Relaxed structures: NbMoNi14

In NbMoNi14, one Ni atom in 28 (site 2 of 5) was replaced by Co or Zn. All runs used one cell of 32 atoms, in which the atoms and the lattice relaxed.

NbMoNi14 (P4/mmm), spin-polarized, relaxed in PBEsol (VASP):
{"group": "P4/mmm", "cell": {"a": 5.018, "c": 6.999}, "sites": [["Mo", "1c", 0.5, 0.5, 0], ["Nb", "1a", 0, 0, 0], ["Ni", "1b", 0, 0, 0.5], ["Ni", "1d", 0.5, 0.5, 0.5], ["Ni", "2e", 0, 0.5, 0.5], ["Ni", "2f", 0, 0.5, 0], ["Ni", "8r", 0.252, 0.252, 0.2551]]}

NbMoNi14 (P4/mmm), spin-polarized, relaxed in r2SCAN (VASP) (doubtful):
{"group": "P4/mmm", "cell": {"a": 5.053, "c": 7.0}, "sites": [["Mo", "1c", 0.5, 0.5, 0], ["Nb", "1a", 0, 0, 0], ["Ni", "1b", 0, 0, 0.5], ["Ni", "1d", 0.5, 0.5, 0.5], ["Ni", "2e", 0, 0.5, 0.5], ["Ni", "2f", 0, 0.5, 0], ["Ni", "8r", 0.2519, 0.2519, 0.2563]]}

Co substituting for Ni (site 2 of 5) in NbMoNi14 (P4/mmm), 1 in 28, spin-polarized, relaxed in PBEsol (VASP):
{"group": "I4/mmm", "cell": {"a": 7.098, "c": 14.002}, "sites": [["Co", "2b", 0, 0, 0.5], ["Mo", "4e", 0, 0, 0.2497], ["Nb", "4d", 0, 0.5, 0.25], ["Ni", "2a", 0, 0, 0], ["Ni", "4c", 0, 0.5, 0], ["Ni", "8f", 0.25, 0.25, 0.25], ["Ni", "8h", 0.2497, 0.2497, 0.5], ["Ni", "16n", 0, 0.2472, 0.3779], ["Ni", "16n", 0, 0.2486, 0.1225]]}

Co substituting for Ni (site 2 of 5) in NbMoNi14 (P4/mmm), 1 in 28, spin-polarized, relaxed in r2SCAN (VASP) (doubtful):
{"group": "I4/mmm", "cell": {"a": 7.152, "c": 14.004}, "sites": [["Co", "2b", 0, 0, 0.5], ["Mo", "4e", 0, 0, 0.2497], ["Nb", "4d", 0, 0.5, 0.25], ["Ni", "2a", 0, 0, 0], ["Ni", "4c", 0, 0.5, 0], ["Ni", "8f", 0.25, 0.25, 0.25], ["Ni", "8h", 0.2494, 0.2494, 0], ["Ni", "16n", 0, 0.248, 0.1222], ["Ni", "16n", 0, 0.2482, 0.3781]]}

Zn substituting for Ni (site 2 of 5) in NbMoNi14 (P4/mmm), 1 in 28, spin-polarized, relaxed in PBEsol (VASP):
{"group": "I4/mmm", "cell": {"a": 7.108, "c": 14.022}, "sites": [["Mo", "4e", 0, 0, 0.2505], ["Nb", "4d", 0, 0.5, 0.25], ["Ni", "2a", 0, 0, 0], ["Ni", "4c", 0, 0.5, 0], ["Ni", "8f", 0.25, 0.25, 0.25], ["Ni", "8h", 0.2461, 0.2461, 0], ["Ni", "16n", 0, 0.2477, 0.1231], ["Ni", "16n", 0, 0.2503, 0.3773], ["Zn", "2b", 0, 0, 0.5]]}

Zn substituting for Ni (site 2 of 5) in NbMoNi14 (P4/mmm), 1 in 28, spin-polarized, relaxed in r2SCAN (VASP) (doubtful):
{"group": "I4/mmm", "cell": {"a": 7.157, "c": 14.017}, "sites": [["Mo", "4e", 0, 0, 0.2502], ["Nb", "4d", 0, 0.5, 0.25], ["Ni", "2a", 0, 0, 0], ["Ni", "4c", 0, 0.5, 0], ["Ni", "8f", 0.25, 0.25, 0.25], ["Ni", "8h", 0.2465, 0.2465, 0], ["Ni", "16n", 0, 0.2479, 0.1226], ["Ni", "16n", 0, 0.2497, 0.3777], ["Zn", "2b", 0, 0, 0.5]]}
